Trigonal Cu2InAlS4 from first principles

Cu2InAlS4 was derived from Cu2GaAlO4 (P-3m1; itself made from CuGaO2 by substitution) by replacing Ga by In, then replacing O by S.

Method
The geometry is from PBE (VASP, 520 eV cutoff) under symmetry constraints. Single-point runs followed with the hybrid HSE06 (VASP) and PBEsol (Quantum ESPRESSO). Values from the machine-learned potential MACE-MPA-0 follow a separate relaxation.

Computing times, on virtual CPUs of a shared server
Method | k-points | One run
PBE (VASP) | 8×8×2 | not given
PBEsol (Quantum ESPRESSO) | 8×8×2 | 6.2 min on 2 CPUs
HSE06 (VASP) | 5×5×1 | not given
MACE-MPA-0 | n/a | under 1 s on 1 CPU
One run is the wall time to compute the 8-atom cell from scratch, at fixed geometry with those k-points, plus any analysis of its bands, orbitals and charges, which differs between methods.

The HSE06 k-mesh misses a band edge, which was reached by a step of 0.34 eV along the PBE bands. The formation energy's elemental references include the S8 molecule. In PBE, the valence edge lies off the points of symmetry and was only roughly located, which at times puts the hole mass 10% or more off.

Structure
The crystal is trigonal (P-3m1). Its primitive cell in POSCAR format:
Cu2InAlS4
1.0
3.7435 0 0
-1.8718 3.242 0
0 0 13.9502
S Al Cu In
4 1 2 1
Direct
0.3333 0.6667 0.4115
0.6667 0.3333 0.8956
0.3333 0.6667 0.1044
0.6667 0.3333 0.5885
0 0 0.5
0.6667 0.3333 0.7423
0.3333 0.6667 0.2577
0 0 0

Al has 6 S at 2.49 Å; In has 6 S at 2.61 Å.

Stability
At 0 K, PBE finds no imaginary vibration at the zone centre.

Properties
Band gap (eV): PBE gives 1.19, HSE06 gives 2.24, PBEsol gives 1.07
Formation energy (eV/atom): PBE gives −0.516, MACE-MPA-0 gives −0.529
Volume per atom (Å³): PBE gives 21.16, MACE-MPA-0 gives 20.96
Bulk modulus (GPa): PBE gives 66, MACE-MPA-0 gives 63
Harmonic-mean electron mass (m_e): PBE gives 0.342
Harmonic-mean hole mass (m_e): PBE gives 0.79

In PBE the gap is indirect; the valence edge is mainly S p and Cu d. Local-orbital PBEsol in the program GPAW disagrees on the harmonic-mean electron mass, giving 0.227 m_e.